Relaxed structures: TiMo2

In TiMo2, every Ti atom was replaced by Ta or W. Each began in the structure of TiMo2, and the atoms and the lattice relaxed within its symmetry.

WMo2 (I4/mmm), held on the lattice of TiMo2, relaxed in PBEsol (our DFT code):
{"group": "I4/mmm", "cell": {"a": 3.112, "c": 9.497}, "sites": [["Mo", "4e", 0, 0, 0.1666], ["W", "2b", 0, 0, 0.5]]}

WMo2 (I4/mmm), held on the lattice of TiMo2, relaxed in PBE (VASP):
{"group": "I4/mmm", "cell": {"a": 3.147, "c": 9.607}, "sites": [["Mo", "4e", 0, 0, 0.1665], ["W", "2b", 0, 0, 0.5]]}

WMo2 (I4/mmm), held on the lattice of TiMo2, relaxed in r2SCAN (our DFT code):
{"group": "I4/mmm", "cell": {"a": 3.135, "c": 9.585}, "sites": [["Mo", "4e", 0, 0, 0.1665], ["W", "2b", 0, 0, 0.5]]}
